Relaxed structures: MgLa2Ir4Si3

In MgLa2Ir4Si3, one Ir atom in 12 (site 2 of 3) was replaced by Ni, Ru or Au. All runs used one cell of 30 atoms, in which the atoms and the lattice relaxed.

MgLa2Ir4Si3 (C222), relaxed in r2SCAN:
{"group": "C222", "cell": {"a": 5.897, "b": 5.899, "c": 10.379}, "sites": [["Ir", "2c", 0, 0.5, 0.5], ["Ir", "2d", 0, 0, 0.5], ["Ir", "4k", 0.25, 0.25, 0.8557], ["La", "4k", 0.25, 0.25, 0.2497], ["Mg", "2a", 0, 0, 0], ["Si", "2b", 0, 0.5, 0], ["Si", "4k", 0.25, 0.25, 0.6214]]}

MgLa2Ir4Si3 (C222), relaxed in PBEsol:
{"group": "C222", "cell": {"a": 5.854, "b": 5.854, "c": 10.341}, "sites": [["Ir", "2c", 0, 0.5, 0.5], ["Ir", "2d", 0, 0, 0.5], ["Ir", "4k", 0.25, 0.25, 0.8552], ["La", "4k", 0.25, 0.25, 0.25], ["Mg", "2a", 0, 0, 0], ["Si", "2b", 0, 0.5, 0], ["Si", "4k", 0.25, 0.25, 0.6223]]}

Ni substituting for Ir (site 2 of 3) in MgLa2Ir4Si3 (C222), 1 in 12, relaxed in r2SCAN:
{"group": "C222", "cell": {"a": 5.903, "b": 17.625, "c": 10.362}, "sites": [["Ir", "2c", 0, 0.5, 0.5], ["Ir", "4h", 0, 0.1659, 0.5], ["Ir", "4h", 0, 0.334, 0.5], ["Ir", "4k", 0.25, 0.25, 0.144], ["Ir", "8l", 0.2486, 0.0833, 0.8554], ["La", "4k", 0.25, 0.25, 0.7502], ["La", "8l", 0.2487, 0.4164, 0.2512], ["Mg", "2a", 0, 0, 0], ["Mg", "4g", 0, 0.3338, 0], ["Ni", "2d", 0, 0, 0.5], ["Si", "2b", 0, 0.5, 0], ["Si", "4g", 0, 0.1666, 0], ["Si", "4k", 0.25, 0.25, 0.3787], ["Si", "8l", 0.2462, 0.0817, 0.6202]]}

Ni substituting for Ir (site 2 of 3) in MgLa2Ir4Si3 (C222), 1 in 12, relaxed in PBEsol:
{"group": "C222", "cell": {"a": 5.857, "b": 17.487, "c": 10.326}, "sites": [["Ir", "2c", 0, 0.5, 0.5], ["Ir", "4h", 0, 0.1659, 0.5], ["Ir", "4h", 0, 0.3341, 0.5], ["Ir", "4k", 0.25, 0.25, 0.1446], ["Ir", "8l", 0.2486, 0.0833, 0.8546], ["La", "4k", 0.25, 0.25, 0.7498], ["La", "8l", 0.2483, 0.4163, 0.2514], ["Mg", "2a", 0, 0, 0], ["Mg", "4g", 0, 0.3338, 0], ["Ni", "2d", 0, 0, 0.5], ["Si", "2b", 0, 0.5, 0], ["Si", "4g", 0, 0.1666, 0], ["Si", "4k", 0.25, 0.25, 0.3779], ["Si", "8l", 0.2453, 0.0815, 0.6208]]}

Ru substituting for Ir (site 2 of 3) in MgLa2Ir4Si3 (C222), 1 in 12, relaxed in r2SCAN:
{"group": "C222", "cell": {"a": 5.913, "b": 17.749, "c": 10.328}, "sites": [["Ir", "2c", 0, 0.5, 0.5], ["Ir", "4h", 0, 0.1674, 0.5], ["Ir", "4h", 0, 0.3333, 0.5], ["Ir", "4k", 0.25, 0.25, 0.1431], ["Ir", "8l", 0.2488, 0.4171, 0.8558], ["La", "4k", 0.25, 0.25, 0.7495], ["La", "8l", 0.2491, 0.0831, 0.2519], ["Mg", "2a", 0, 0, 0], ["Mg", "4g", 0, 0.3337, 0], ["Ru", "2d", 0, 0, 0.5], ["Si", "2b", 0, 0.5, 0], ["Si", "4g", 0, 0.1664, 0], ["Si", "4k", 0.25, 0.25, 0.3788], ["Si", "8l", 0.2482, 0.0827, 0.6185]]}

Ru substituting for Ir (site 2 of 3) in MgLa2Ir4Si3 (C222), 1 in 12, relaxed in PBEsol:
{"group": "C222", "cell": {"a": 5.872, "b": 17.624, "c": 10.278}, "sites": [["Ir", "2c", 0, 0.5, 0.5], ["Ir", "4h", 0, 0.1674, 0.5], ["Ir", "4h", 0, 0.3333, 0.5], ["Ir", "4k", 0.25, 0.25, 0.1436], ["Ir", "8l", 0.2491, 0.417, 0.8552], ["La", "4k", 0.25, 0.25, 0.7493], ["La", "8l", 0.2493, 0.083, 0.252], ["Mg", "2a", 0, 0, 0], ["Mg", "4g", 0, 0.3337, 0], ["Ru", "2d", 0, 0, 0.5], ["Si", "2b", 0, 0.5, 0], ["Si", "4g", 0, 0.1664, 0], ["Si", "4k", 0.25, 0.25, 0.3779], ["Si", "8l", 0.248, 0.0827, 0.6195]]}

Au substituting for Ir (site 2 of 3) in MgLa2Ir4Si3 (C222), 1 in 12, relaxed in r2SCAN:
{"group": "C222", "cell": {"a": 5.945, "b": 17.671, "c": 10.399}, "sites": [["Au", "2d", 0, 0, 0.5], ["Ir", "2c", 0, 0.5, 0.5], ["Ir", "4h", 0, 0.1664, 0.5], ["Ir", "4h", 0, 0.3325, 0.5], ["Ir", "4k", 0.25, 0.25, 0.1435], ["Ir", "8l", 0.2498, 0.4165, 0.8575], ["La", "4k", 0.25, 0.25, 0.753], ["La", "8l", 0.2482, 0.0841, 0.2475], ["Mg", "2a", 0, 0, 0], ["Mg", "4g", 0, 0.3329, 0], ["Si", "2b", 0, 0.5, 0], ["Si", "4g", 0, 0.1669, 0], ["Si", "4k", 0.25, 0.25, 0.3767], ["Si", "8l", 0.2376, 0.4134, 0.6273]]}

Au substituting for Ir (site 2 of 3) in MgLa2Ir4Si3 (C222), 1 in 12, relaxed in PBEsol:
{"group": "C222", "cell": {"a": 5.896, "b": 17.519, "c": 10.375}, "sites": [["Au", "2d", 0, 0, 0.5], ["Ir", "2c", 0, 0.5, 0.5], ["Ir", "4h", 0, 0.1661, 0.5], ["Ir", "4h", 0, 0.3325, 0.5], ["Ir", "4k", 0.25, 0.25, 0.1443], ["Ir", "8l", 0.2499, 0.4165, 0.8571], ["La", "4k", 0.25, 0.25, 0.7525], ["La", "8l", 0.2485, 0.0842, 0.2476], ["Mg", "2a", 0, 0, 0], ["Mg", "4g", 0, 0.3329, 0], ["Si", "2b", 0, 0.5, 0], ["Si", "4g", 0, 0.1669, 0], ["Si", "4k", 0.25, 0.25, 0.3761], ["Si", "8l", 0.2381, 0.4135, 0.6278]]}
